Crystal record: HfMo3C2N2 (R-3m)

This crystal was modelled from HfTi3C2N2 (R-3m; itself made from TiN by substitution) by replacing Ti by Mo.

How was it computed?
Our DFT code relaxed the cell in PBEsol, with our DFT code's soft PAW datasets, plane waves to 420 eV, Gaussian smearing of 0.1 eV. A copy was also relaxed with the hybrid HSE06 (our DFT code), the machine-learned potential PET-OMat-S and r2SCAN (our DFT code).

Computing times, on virtual CPUs of a shared Intel Xeon server
Method | k-points | One run
PBEsol (our DFT code) | 13×13×13 | 1.9 min on 1 CPU
r2SCAN (our DFT code) | 13×13×13 | 78 s on 1 CPU
HSE06 (our DFT code) | 11×11×11 | 61 s on 16 CPUs
HISS (our DFT code) | 11×11×11 | 51 s on 16 CPUs
RPA@r2SCAN (VASP) | n/a | not given
PET-OMat-S | n/a | under 1 s on 1 CPU
PBEsol+DMFT (w2dynamics) | 12×12×12 | not given
One run is the wall time to compute the 8-atom cell from scratch, at fixed geometry with those k-points, plus any analysis of its bands, orbitals and charges, which differs between methods. The RPA's time for a cell covers about twenty starts of its program, on the primitive cell and several k-meshes, which count as one run. DMFT's k-points and times are for primitive cells, which can have fewer atoms, and one run covers its bands and all the iterations of its loop.

A machine-learned potential finds that this structure, once disturbed, distorts and gains at least 100 meV per atom. PBEsol: This metal's shear constants change too much with the k-mesh or smearing to give. The formation energy's elemental references include diamond-cubic C. HSE06 tends to make a metal's bands too wide and its moments too large, so a GGA is often nearer to measurement. The density of states is a broadened average over interpolated bands, and can be 20% or more from the value at the Fermi level itself.

Where are the atoms?
Trigonal, R-3m (No. 166, hexagonal axes), with a = 3.080 Å, c = 30.653 Å
C 6c (0, 0, 0.3787)
N 6c (0, 0, 0.1282)
Mo 6c (0, 0, 0.2495), 3b (0, 0, 1/2)
Hf 3a (0, 0, 0)

What does the calculation predict?
Property | PBEsol | HSE06 | PET-OMat-S | r2SCAN
Formation energy (eV/atom) | −0.370 | −0.199 | −0.318 | −0.341
Volume per atom (Å³) | 10.49 | 10.49 | 10.76 | 10.71
Bulk modulus (GPa) | n/a | n/a | 300 | n/a
Density of states at E_F (states/eV per atom) | 0.71 | 0.53 | n/a | 0.65
Highest phonon at Γ (cm⁻¹) | 676 | n/a | 648 | 683

It has no band gap in PBEsol, and the states at the Fermi level are mainly Mo d. It has none in HSE06 or HISS either. Dynamical mean-field theory (PBEsol+DMFT in w2dynamics; U = 3.7 eV and J = 0.53 eV on Mo d; a static U of 6 eV on N p) describes the paramagnet at 600 K. Such results depend on U and J, and some true Mott insulators stay metals. The paramagnet is a Fermi liquid. It has a mass enhancement of 1.2 and no large unscreened d moment.

What is known of its stability?
At 0 K, PBEsol finds it unstable, with imaginary vibration at the zone centre (down to 53i cm⁻¹). The RPA's numerical error is about 5 meV per atom in a crystal with a clear gap and 15 in one without, or at times three times that, so it doesn't resolve smaller differences. In RPA@r2SCAN (VASP), at the PBEsol geometry and so with some strain energy, this crystal's formation energy from the elements is −0.283 eV/atom.